Computed properties of SnGe4S2Te3 (R3m)

The starting structure is that of GeTe (Fm-3m), with 2/5 of the Te replaced by S and 1/5 of the Ge replaced by Sn in one ordered arrangement.

How was it computed?
r2SCAN: meta-GGA DFT (VASP), gave the structure
HSE06: hybrid DFT (VASP), at the r2SCAN geometry
PBEsol: plane-wave DFT (VASP), relaxed for itself

Computing times, on virtual CPUs of a shared Intel Xeon server
Method | k-points | One run
r2SCAN (VASP) | 7×7×7 | 6.7 min on 2 CPUs
PBEsol (VASP) | 7×7×7 | 6.3 min on 1 CPU
HSE06 (VASP) | 4×4×4 | 15 min on 16 CPUs
One run is the wall time to compute the 10-atom cell from scratch, at fixed geometry with those k-points, plus any analysis of its bands, orbitals and charges, which differs between methods. Semilocal runs correct the energies, forces and stresses of HSE06 (VASP) for a coarse k-mesh, and a single run's time leaves them out.

Spin-orbit coupling is left out of the properties listed below, though the crystal holds Te. The formation energy's elemental references include the S8 molecule. The HSE06 k-mesh is coarse, which can put its gap about 0.05 eV off.

Where are the atoms?
{"space_group": "R3m (No. 160, hexagonal axes)", "abc_angstrom": [4.083, 4.083, 54.222], "angles": [90, 90, 120], "sites": [["S", "3a", 0, 0, 0.0994], ["S", "3a", 0, 0, 0.8939], ["Ge", "3a", 0, 0, 0.0012], ["Ge", "3a", 0, 0, 0.8046], ["Ge", "3a", 0, 0, 0.2072], ["Ge", "3a", 0, 0, 0.5982], ["Sn", "3a", 0, 0, 0.4085], ["Te", "3a", 0, 0, 0.6954], ["Te", "3a", 0, 0, 0.4989], ["Te", "3a", 0, 0, 0.2926]]}

What is known of its stability?
The polar vibrations of monochalcogenides of Ge, Sn or Pb are sensitive to the pseudopotential, the basis and, with a narrow gap or none, the k-mesh. Under one functional, two programs can differ on them by tens of cm⁻¹, and even on whether the cell is stable, so a difference between methods needn't come from the functional. At 0 K, PBEsol finds no imaginary vibration at the zone centre.

What does the calculation predict?
Property | r2SCAN | HSE06 | PBEsol
Band gap (eV) | 0.49 | 0.62 | 0.33
Formation energy (eV/atom) | −0.110 | n/a | −0.180
Volume per atom (Å³) | 26.10 | n/a | 24.27
Harmonic-mean electron mass (m_e) | 0.252 | n/a | 0.164

SOGGA in the program VASP disagrees on the harmonic-mean electron mass, giving 0.343 m_e.